Crystal record: Nb2WSnSe8 (Imm2)

Nb2WSnSe8 was derived from Nb2WMoSe8 (Imm2; itself made from WSe2 by substitution) by replacing Mo by Sn.

Method
The geometry is from PBE+D3(BJ) (VASP, 450 eV cutoff) under symmetry constraints. Single-point runs followed with LAK (VASP).

Computing times, on virtual CPUs of a shared server
Method | k-points | One run
PBE+D3(BJ) (VASP) | 10×10×10 | 4.3 min on 12 CPUs
LAK (VASP) | 10×10×10 | 7 min on 12 CPUs
One run is the wall time to compute the 12-atom cell from scratch, at fixed geometry with those k-points, plus any analysis of its bands, orbitals and charges, which differs between methods.

The density of states is a broadened average over interpolated bands, and can be 20% or more from the value at the Fermi level itself. The orbitals' densities at the program's own Fermi level add up to more than the PBE+D3(BJ) density of states. Two such values in three are over 10% too low, and some by half.

Properties
Method | Formation energy (eV/atom) | Volume per atom (Å³) | Density of states within 0.4 eV of E_F (states/eV per atom)
PBE+D3(BJ) | −0.499 | 22.08 | 0.58
LAK | n/a | n/a | 0.53

It has no band gap in PBE+D3(BJ), and the states at the Fermi level are mainly Nb d and Se p. The tight-binding model GFN1-xTB disagrees on the volume per atom, giving 20.23 Å³.

Structure
data_Nb2WSnSe8
_symmetry_space_group_name_H-M 'Imm2'
_symmetry_Int_Tables_number 44
_cell_length_a 3.422
_cell_length_b 24.809
_cell_length_c 6.241
_cell_angle_alpha 90
_cell_angle_beta 90
_cell_angle_gamma 90
loop_
_atom_site_label
_atom_site_fract_x
_atom_site_fract_y
_atom_site_fract_z
Se1 0 0.3169 0.6615
Se2 0 0.4324 0.3098
Se3 0 0.184 0.6636
Se4 0 0.0686 0.3695
Nb1 0 0.2496 0.3325
Sn1 0.5 0 0.158
W1 0 0 0.6681